Relaxed structures: Ba2MgZn3Si4

In Ba2MgZn3Si4, one Ba atom in 8 was replaced by K, Sr or La. All runs used one cell of 40 atoms, in which the atoms and the lattice relaxed.

Ba2MgZn3Si4 (P-4m2), relaxed in PBEsol:
{"group": "P-4m2", "cell": {"a": 4.398, "c": 10.666}, "sites": [["Ba", "2g", 0, 0.5, 0.2564], ["Mg", "1a", 0, 0, 0], ["Si", "1c", 0.5, 0.5, 0.5], ["Si", "1d", 0, 0, 0.5], ["Si", "2g", 0, 0.5, 0.8604], ["Zn", "1b", 0.5, 0.5, 0], ["Zn", "2g", 0, 0.5, 0.6251]]}

Ba2MgZn3Si4 (P-4m2), relaxed in HSE06:
{"group": "P-4m2", "cell": {"a": 4.451, "c": 10.853}, "sites": [["Ba", "2g", 0, 0.5, 0.2557], ["Mg", "1a", 0, 0, 0], ["Si", "1c", 0.5, 0.5, 0.5], ["Si", "1d", 0, 0, 0.5], ["Si", "2g", 0, 0.5, 0.8618], ["Zn", "1b", 0.5, 0.5, 0], ["Zn", "2g", 0, 0.5, 0.6273]]}

K substituting for Ba in Ba2MgZn3Si4 (P-4m2), 1 in 8, relaxed in r2SCAN:
40
Lattice="0 8.8478 0 -8.8847 0 0 4.4423 4.4239 10.8106" pbc="T T T"
Mg 0 0.039 0.026
Zn -6.681 2.212 0.015
Zn -2.204 2.212 0.015
Mg -4.442 4.426 0.003
Mg 0 4.384 0.026
Zn -6.657 6.636 0.018
Zn -2.227 6.636 0.018
Mg -4.442 8.846 0.003
Si -6.658 4.424 1.491
Si -2.227 4.424 1.491
Si -6.658 8.847 1.491
Si -2.227 8.847 1.491
Ba -4.442 2.212 2.76
K 0 2.212 2.775
Ba -4.442 6.636 2.793
Ba 0 6.636 2.755
Zn -6.695 4.395 4.028
Zn -2.19 4.395 4.028
Zn -6.695 8.877 4.028
Zn -2.19 8.877 4.028
Si -4.442 4.396 5.394
Si 0 4.433 5.401
Si -2.193 6.636 5.398
Si 2.193 6.636 5.398
Si 0 8.839 5.401
Si -4.442 8.876 5.394
Si -6.656 11.06 5.408
Si -2.228 11.06 5.408
Zn -4.442 6.636 6.735
Zn 0 6.636 6.774
Zn -4.442 11.06 6.781
Zn 0 11.06 6.763
Ba -2.224 4.424 8.047
Ba 2.224 4.424 8.047
Ba -2.224 8.848 8.047
Ba 2.224 8.848 8.047
Si -4.442 6.636 9.287
Si 0 6.636 9.313
Si -4.442 11.06 9.337
Si 0 11.06 9.307

K substituting for Ba in Ba2MgZn3Si4 (P-4m2), 1 in 8, relaxed in PBEsol:
40
Lattice="0 8.7549 0 -8.7832 0 0 4.3916 4.3775 10.6859" pbc="T T T"
Mg -4.392 0 0.001
Mg 0 0.034 0.022
Zn -6.598 2.189 0.008
Zn -2.185 2.189 0.008
Mg 0 4.344 0.022
Mg -4.392 4.378 0.001
Zn -6.582 6.566 0.014
Zn -2.201 6.566 0.014
Si -6.58 4.38 1.488
Si -2.203 4.38 1.488
Si -6.58 8.752 1.488
Si -2.203 8.752 1.488
Ba -4.392 2.189 2.739
K 0 2.189 2.74
Ba 0 6.566 2.737
Ba -4.392 6.566 2.759
Zn -6.613 4.353 3.988
Zn -2.17 4.353 3.988
Zn -6.613 8.779 3.988
Zn -2.17 8.779 3.988
Si -4.392 4.363 5.333
Si 0 4.377 5.341
Si -2.183 6.566 5.337
Si 2.183 6.566 5.337
Si -4.392 8.769 5.333
Si 0 8.756 5.341
Si -2.194 10.944 5.347
Si 2.194 10.944 5.347
Zn -4.392 6.566 6.663
Zn 0 6.566 6.687
Zn -4.392 10.944 6.695
Zn 0 10.944 6.689
Ba -2.199 4.377 7.95
Ba 2.199 4.377 7.95
Ba -2.199 8.755 7.95
Ba 2.199 8.755 7.95
Si -4.392 6.566 9.167
Si 0 6.566 9.189
Si -4.392 10.944 9.213
Si 0 10.944 9.188

K substituting for Ba in Ba2MgZn3Si4 (P-4m2), 1 in 8, relaxed in r2SCAN+D4:
40
Lattice="0 8.8145 0 -8.8479 0 0 4.424 4.4072 10.7733" pbc="T T T"
Mg 0 0.041 0.026
Zn -6.654 2.204 0.015
Zn -2.194 2.204 0.015
Mg -4.424 4.41 0.004
Mg 0 4.367 0.026
Zn -6.629 6.611 0.017
Zn -2.219 6.611 0.017
Mg -4.424 8.811 0.004
Si -6.631 4.407 1.487
Si -2.217 4.407 1.487
Si -6.631 8.815 1.487
Si -2.217 8.815 1.487
Ba -4.424 2.204 2.746
Ba 0 6.611 2.741
K 0 2.204 2.768
Ba -4.424 6.611 2.785
Zn -6.667 4.378 4.012
Zn -2.181 4.378 4.012
Zn -6.667 8.844 4.012
Zn -2.181 8.844 4.012
Si -6.627 2.204 5.388
Si -2.221 2.204 5.388
Si -4.424 4.376 5.375
Si 0 4.418 5.382
Si -2.18 6.611 5.379
Si 2.18 6.611 5.379
Si -4.424 8.846 5.375
Si 0 8.804 5.382
Zn -4.424 6.611 6.711
Zn 0 11.018 6.741
Zn 0 6.611 6.754
Zn -4.424 11.018 6.761
Ba -2.215 4.407 8.021
Ba 2.215 4.407 8.021
Ba -2.215 8.815 8.021
Ba 2.215 8.815 8.021
Si -4.424 6.611 9.253
Si 0 6.611 9.282
Si -4.424 11.018 9.306
Si 0 11.018 9.274

K substituting for Ba in Ba2MgZn3Si4 (P-4m2), 1 in 8, relaxed in HSE06:
40
Lattice="0 8.8523 0 -8.885 0 0 4.4425 4.4261 10.8852" pbc="T T T"
Mg 0 0.044 0.023
Zn -6.681 2.213 0.011
Zn -2.204 2.213 0.011
Mg -4.442 4.441 0.003
Mg 0 4.382 0.023
Zn -6.651 6.639 0.017
Zn -2.234 6.639 0.017
Mg -4.442 8.837 0.003
Si -6.655 4.431 1.498
Si -2.23 4.431 1.498
Si -6.655 8.847 1.498
Si -2.23 8.847 1.498
Ba -4.442 2.213 2.748
Ba 0 6.639 2.745
K 0 2.213 2.803
Ba -4.442 6.639 2.834
Zn -6.699 4.394 4.03
Zn -2.186 4.394 4.03
Zn -6.699 8.885 4.03
Zn -2.186 8.885 4.03
Si -4.442 4.351 5.431
Si 0 4.488 5.444
Si -2.147 6.639 5.436
Si 2.147 6.639 5.436
Si 0 8.791 5.444
Si -4.442 8.927 5.431
Si -6.604 11.065 5.451
Si -2.281 11.065 5.451
Zn -4.442 6.639 6.777
Zn 0 11.065 6.801
Zn 0 6.639 6.883
Zn -4.442 11.065 6.889
Ba -2.224 4.427 8.109
Ba 2.224 4.427 8.109
Ba -2.224 8.852 8.109
Ba 2.224 8.852 8.109
Si -4.442 6.639 9.34
Si 0 6.639 9.396
Si -4.442 11.065 9.415
Si 0 11.065 9.355

Sr substituting for Ba in Ba2MgZn3Si4 (P-4m2), 1 in 8, relaxed in r2SCAN:
40
Lattice="0 8.8635 0 -8.866 0 0 4.433 4.4317 10.7863" pbc="T T T"
Mg -4.433 0.031 0.014
Mg 0 0.006 0.003
Zn -6.667 2.216 0.014
Zn -2.199 2.216 0.014
Mg -4.433 4.401 0.014
Mg 0 4.426 0.003
Zn -6.673 6.648 0.007
Zn -2.193 6.648 0.007
Si -6.666 4.405 1.503
Si -2.2 4.405 1.503
Si -6.666 8.89 1.503
Si -2.2 8.89 1.503
Sr 0 2.216 2.741
Ba -4.433 6.648 2.733
Ba -4.433 2.216 2.804
Ba 0 6.648 2.791
Zn -6.67 4.411 4.029
Zn -2.196 4.411 4.029
Zn -6.67 8.884 4.029
Zn -2.196 8.884 4.029
Si -2.123 2.216 5.384
Si 2.123 2.216 5.384
Si 0 4.34 5.383
Si -4.433 4.47 5.377
Si -6.614 6.648 5.375
Si -2.252 6.648 5.375
Si -4.433 8.825 5.377
Si 0 8.955 5.383
Zn -4.433 6.648 6.748
Zn 0 6.648 6.706
Zn -4.433 11.079 6.707
Zn 0 11.079 6.825
Ba -2.218 4.434 8.024
Ba 2.218 4.434 8.024
Ba -2.218 8.861 8.024
Ba 2.218 8.861 8.024
Si -4.433 6.648 9.286
Si 0 6.648 9.275
Si -4.433 11.079 9.285
Si 0 11.079 9.347

Sr substituting for Ba in Ba2MgZn3Si4 (P-4m2), 1 in 8, relaxed in PBEsol:
40
Lattice="0 8.7634 0 -8.7665 0 0 4.3832 4.3817 10.6626" pbc="T T T"
Mg -4.383 0.022 0.013
Mg 0 0.01 -0.001
Zn -6.592 2.191 0.008
Zn -2.175 2.191 0.008
Mg -4.383 4.36 0.013
Mg 0 4.372 -0.001
Zn -6.592 6.573 0.008
Zn -2.174 6.573 0.008
Si -6.59 4.359 1.498
Si -2.177 4.359 1.498
Si -6.59 8.786 1.498
Si -2.177 8.786 1.498
Sr 0 2.191 2.733
Ba -4.383 6.573 2.725
Ba 0 6.573 2.744
Ba -4.383 2.191 2.754
Zn -6.594 4.362 3.986
Zn -2.172 4.362 3.986
Zn -6.594 8.783 3.986
Zn -2.172 8.783 3.986
Si -2.142 2.191 5.329
Si 2.142 2.191 5.329
Si 0 4.334 5.328
Si -4.383 4.389 5.317
Si -6.57 6.573 5.315
Si -2.197 6.573 5.315
Si -4.383 8.756 5.317
Si 0 8.811 5.328
Zn 0 6.573 6.645
Zn -4.383 10.954 6.647
Zn -4.383 6.573 6.652
Zn 0 10.954 6.719
Ba -2.193 4.383 7.929
Ba 2.193 4.383 7.929
Ba -2.193 8.762 7.929
Ba 2.193 8.762 7.929
Si -4.383 6.573 9.157
Si 0 6.573 9.16
Si -4.383 10.954 9.168
Si 0 10.954 9.213

Sr substituting for Ba in Ba2MgZn3Si4 (P-4m2), 1 in 8, relaxed in HSE06:
40
Lattice="0 8.8684 0 -8.872 0 0 4.436 4.4342 10.8434" pbc="T T T"
Mg -4.436 0.031 0.013
Mg 0 0.002 0.002
Zn -6.668 2.217 0.009
Zn -2.204 2.217 0.009
Mg -4.436 4.403 0.013
Mg 0 4.433 0.002
Zn -6.678 6.651 0.008
Zn -2.194 6.651 0.008
Si -6.669 4.411 1.509
Si -2.203 4.411 1.509
Si -6.669 8.891 1.509
Si -2.203 8.891 1.509
Ba -4.436 6.651 2.741
Ba -4.436 2.217 2.816
Sr 0 2.217 2.751
Ba 0 6.651 2.807
Zn -6.673 4.415 4.029
Zn -2.199 4.415 4.029
Zn -6.673 8.888 4.029
Zn -2.199 8.888 4.029
Si -2.121 2.217 5.416
Si 2.121 2.217 5.416
Si 0 4.337 5.415
Si -4.436 4.485 5.406
Si -6.606 6.651 5.405
Si -2.266 6.651 5.405
Si -4.436 8.818 5.406
Si 0 8.965 5.415
Zn -4.436 6.651 6.819
Zn 0 6.651 6.756
Zn -4.436 11.086 6.757
Zn 0 11.086 6.889
Ba -2.22 4.436 8.07
Ba 2.22 4.436 8.07
Ba -2.22 8.866 8.07
Ba 2.22 8.866 8.07
Si -4.436 6.651 9.341
Si 0 6.651 9.319
Si -4.436 11.086 9.327
Si 0 11.086 9.398

La substituting for Ba in Ba2MgZn3Si4 (P-4m2), 1 in 8, relaxed in r2SCAN:
40
Lattice="0 8.902 0 -8.8754 0 0 4.4377 4.451 10.71" pbc="T T T"
Mg -4.438 0.069 0.029
Zn -6.668 2.225 0.008
Zn -2.207 2.225 0.008
Mg -4.438 4.382 0.029
Zn -6.708 6.676 0.004
Zn -2.167 6.676 0.004
Si -6.697 4.391 1.516
Si -2.179 4.391 1.516
Si -6.697 8.962 1.516
Si -2.179 8.962 1.516
La 0 2.225 2.683
Ba -4.438 6.676 2.668
Ba 0 6.676 2.834
Ba -4.438 2.225 2.857
Zn -6.661 4.442 4.016
Zn -2.215 4.442 4.016
Zn -6.661 8.911 4.016
Zn -2.215 8.911 4.016
Si -1.969 2.225 5.316
Si 1.969 2.225 5.316
Si 0 4.192 5.311
Si -4.438 4.544 5.337
Si -6.569 6.676 5.329
Si -2.306 6.676 5.329
Si -4.438 8.809 5.337
Si 0 9.161 5.311
Zn 0 6.676 6.581
Zn -4.438 11.127 6.587
Zn -4.438 6.676 6.718
Zn 0 11.127 6.903
Ba -2.22 4.455 7.94
Ba 2.22 4.455 7.94
Ba -2.22 8.898 7.94
Ba 2.22 8.898 7.94
Si -4.438 6.676 9.241
Si 0 6.676 9.185
Si -4.438 11.127 9.195
Si 0 11.127 9.369
Mg -4.438 8.919 10.701
Mg -4.438 13.336 10.701

La substituting for Ba in Ba2MgZn3Si4 (P-4m2), 1 in 8, relaxed in PBEsol:
40
Lattice="0 8.7871 0 -8.7685 0 0 4.3843 4.3935 10.602" pbc="T T T"
Mg -4.384 0.061 0.029
Zn -6.592 2.197 0.005
Zn -2.176 2.197 0.005
Mg -4.384 4.333 0.029
Zn -6.62 6.59 0.009
Zn -2.149 6.59 0.009
Si -6.616 4.338 1.509
Si -2.153 4.338 1.509
Si -6.616 8.842 1.509
Si -2.153 8.842 1.509
La 0 2.197 2.678
Ba -4.384 6.59 2.658
Ba -4.384 2.197 2.805
Ba 0 6.59 2.784
Zn -6.583 4.383 3.976
Zn -2.186 4.383 3.976
Zn -6.583 8.798 3.976
Zn -2.186 8.798 3.976
Si -2.007 2.197 5.273
Si 2.007 2.197 5.273
Si 0 4.202 5.269
Si -4.384 4.461 5.282
Si -6.512 6.59 5.275
Si -2.257 6.59 5.275
Si -4.384 8.719 5.282
Si 0 8.979 5.269
Zn 0 6.59 6.528
Zn -4.384 10.984 6.535
Zn -4.384 6.59 6.644
Zn 0 10.984 6.797
Ba -2.193 4.397 7.865
Ba 2.193 4.397 7.865
Ba -2.193 8.784 7.865
Ba 2.193 8.784 7.865
Si -4.384 6.59 9.129
Si 0 6.59 9.078
Si -4.384 10.984 9.086
Si 0 10.984 9.247
Mg -4.384 8.801 10.591
Mg -4.384 13.167 10.591

La substituting for Ba in Ba2MgZn3Si4 (P-4m2), 1 in 8, relaxed in HSE06:
40
Lattice="0 8.9043 0 -8.8812 0 0 4.4406 4.4521 10.7722" pbc="T T T"
Mg -4.441 0.076 0.028
Zn -6.672 2.226 0.003
Zn -2.209 2.226 0.003
Mg -4.441 4.376 0.028
Zn -6.717 6.678 0.007
Zn -2.164 6.678 0.007
Si -6.703 4.394 1.524
Si -2.178 4.394 1.524
Si -6.703 8.963 1.524
Si -2.178 8.963 1.524
La 0 2.226 2.712
Ba -4.441 6.678 2.668
Ba -4.441 2.226 2.88
Ba 0 6.678 2.861
Zn -6.662 4.445 4.018
Zn -2.219 4.445 4.018
Zn -6.662 8.911 4.018
Zn -2.219 8.911 4.018
Si 0 4.181 5.346
Si 0 9.175 5.346
Si -1.959 2.226 5.35
Si 1.959 2.226 5.35
Si -4.441 4.58 5.367
Si -6.538 6.678 5.36
Si -2.343 6.678 5.36
Si -4.441 8.777 5.367
Zn 0 6.678 6.614
Zn -4.441 11.13 6.621
Zn -4.441 6.678 6.813
Zn 0 11.13 6.979
Ba -2.222 4.457 7.985
Ba 2.222 4.457 7.985
Ba -2.222 8.9 7.985
Ba 2.222 8.9 7.985
Si 0 6.678 9.225
Si -4.441 11.13 9.234
Si -4.441 6.678 9.305
Si 0 11.13 9.435
Mg -4.441 8.924 10.763
Mg -4.441 13.336 10.763
